Hexagonal Cu6CoNi from first principles

This crystal was modelled from Mn3Co (P-6m2) by making a 1 + 1 superlattice of Co and Ni (0001) planes, then replacing Mn by Cu.

Method
Quantum ESPRESSO relaxed the cell in PBEsol, with GBRV 1.5 ultrasoft PBEsol pseudopotentials, cutoffs of 45 Ry for the orbitals and 360 Ry for the density, and Gaussian smearing of 0.1 eV. That geometry also served for r2SCAN (GPAW). A copy was also relaxed with the machine-learned potential PET-OMat-S.

Computing times, on virtual CPUs of a shared Intel Xeon server
Method | k-points | One run
PBEsol (Quantum ESPRESSO) | 17×17×2 | 17 min on 8 CPUs
r2SCAN (GPAW) | 17×17×2 | not given
v2-sregTM (VASP) | 17×17×2 | not given
PET-OMat-S | n/a | under 1 s on 1 CPU
One run is the wall time to compute the 8-atom cell from scratch, at fixed geometry with those k-points, plus any analysis of its bands, orbitals and charges, which differs between methods.

The density of states is a broadened average over interpolated bands, and can be 20% or more from the value at the Fermi level itself. The spins were started parallel, and another order may lie lower.

Structure
The crystal is hexagonal (P-6m2). Its primitive cell in POSCAR format:
Cu6CoNi
1.0
2.4852 0 0
-1.2426 2.1523 0
0 0 16.5061
Cu Ni Co
6 1 1
Direct
0 0 0.0009
0 0 0.4991
0.3333 0.6667 0.1269
0.3333 0.6667 0.6253
0.3333 0.6667 0.3731
0.3333 0.6667 0.8747
0 0 0.25
0 0 0.75

Properties
Property | PBEsol | PET-OMat-S | r2SCAN
Formation energy (eV/atom) | 0.051 | 0.049 | n/a
Spin moment per atom (μB) | 0.21 | n/a | 0.24
Volume per atom (Å³) | 11.04 | 11.52 | n/a
Bulk modulus (GPa) | n/a | 156 | n/a
Density of states at E_F (states/eV per atom) | 0.57 | n/a | 0.47

It has no band gap in PBEsol, and the states at the Fermi level are mainly Co d, Ni d and Cu d. RPA@PBEsol in the program VASP has no result, as its energy scatters too much between k-meshes.

Stability
At 0 K, PET-OMat-S finds no imaginary vibration at the zone centre. In PBEsol it is unstable against its elements.